Relaxed structures: HfZrO4

Biaxial strain was applied to HfZrO4 in the (010) plane. Positive strain is tensile. Indices refer to the conventional cell of the ordered crystal (P21/m). On the tetragonal axes of the simpler crystal in which Zr and Hf aren't told apart, (010) is of the type {100}. The atoms and the rest of the lattice relaxed, so that the only stress is the imposed one.

HfZrO4 (P21/m), -1.2% biaxial strain in the (010) plane, relaxed in PBE (GPAW):
{"group": "P2_1/m", "cell": {"a": 5.184, "b": 3.643, "c": 7.129, "beta": 90.04}, "sites": [["Hf", "2e", 0.2468, 0.75, 0.8755], ["O", "2e", 0.0497, 0.25, 0.8768], ["O", "2e", 0.0521, 0.25, 0.3731], ["O", "2e", 0.4491, 0.75, 0.6249], ["O", "2e", 0.4532, 0.75, 0.1251], ["Zr", "2e", 0.25, 0.75, 0.3743]]}

HfZrO4 (P21/m), +1.2% biaxial strain in the (010) plane, relaxed in PBE (GPAW):
{"group": "P2_1/m", "cell": {"a": 5.31, "b": 3.575, "c": 7.302, "beta": 90.04}, "sites": [["Hf", "2e", 0.2505, 0.75, 0.8758], ["O", "2e", 0.0552, 0.25, 0.8765], ["O", "2e", 0.0603, 0.25, 0.3733], ["O", "2e", 0.438, 0.75, 0.6251], ["O", "2e", 0.4445, 0.75, 0.1248], ["Zr", "2e", 0.2536, 0.75, 0.374]]}

HfZrO4 (P21/m), +2.4% biaxial strain in the (010) plane, relaxed in PBE (GPAW):
{"group": "P2_1/m", "cell": {"a": 5.373, "b": 3.542, "c": 7.389, "beta": 90.04}, "sites": [["Hf", "2e", 0.2533, 0.75, 0.876], ["O", "2e", 0.0588, 0.25, 0.8763], ["O", "2e", 0.0653, 0.25, 0.3737], ["O", "2e", 0.4333, 0.75, 0.6253], ["O", "2e", 0.4409, 0.75, 0.1246], ["Zr", "2e", 0.2563, 0.75, 0.3739]]}

HfZrO4 (P21/m), +2.4% biaxial strain in the (010) plane, other dimensions held, relaxed in PBE (GPAW):
{"group": "P2_1/m", "cell": {"a": 5.373, "b": 3.609, "c": 7.389, "beta": 90.04}, "sites": [["Hf", "2e", 0.2509, 0.75, 0.8761], ["O", "2e", 0.0617, 0.25, 0.877], ["O", "2e", 0.0682, 0.25, 0.3728], ["O", "2e", 0.4311, 0.75, 0.6253], ["O", "2e", 0.439, 0.75, 0.1246], ["Zr", "2e", 0.2549, 0.75, 0.3736]]}
